Relaxed structures: BaO2

In BaO2, every O atom was replaced by S or Se. Each began in the structure of BaO2, and the atoms and the lattice relaxed within its symmetry.

BaS2 (I4/mmm), unstable to distortion according to a learned potential, relaxed in PBE (GPAW):
{"group": "I4/mmm", "cell": {"a": 4.332, "c": 9.922}, "sites": [["Ba", "2a", 0, 0, 0], ["S", "4e", 0, 0, 0.3922]]}

BaS2 (I4/mmm), unstable to distortion according to a learned potential, relaxed in r2SCAN (VASP):
{"group": "I4/mmm", "cell": {"a": 4.327, "c": 9.247}, "sites": [["Ba", "2a", 0, 0, 0], ["S", "4e", 0, 0, 0.3862]]}

BaS2 (I4/mmm), unstable to distortion according to a learned potential, relaxed in PBE+D3 (SIESTA):
{"group": "I4/mmm", "cell": {"a": 4.317, "c": 9.299}, "sites": [["Ba", "2a", 0, 0, 0], ["S", "4e", 0, 0, 0.3841]]}

BaSe2 (I4/mmm), unstable to distortion according to a learned potential, relaxed in PBE (GPAW):
{"group": "I4/mmm", "cell": {"a": 4.459, "c": 11.067}, "sites": [["Ba", "2a", 0, 0, 0], ["Se", "4e", 0, 0, 0.3902]]}

BaSe2 (I4/mmm), unstable to distortion according to a learned potential, relaxed in r2SCAN (VASP):
{"group": "I4/mmm", "cell": {"a": 4.446, "c": 10.281}, "sites": [["Ba", "2a", 0, 0, 0], ["Se", "4e", 0, 0, 0.3832]]}

BaSe2 (I4/mmm), unstable to distortion according to a learned potential, relaxed in PBE+D3 (SIESTA):
{"group": "I4/mmm", "cell": {"a": 4.416, "c": 10.172}, "sites": [["Ba", "2a", 0, 0, 0], ["Se", "4e", 0, 0, 0.3781]]}
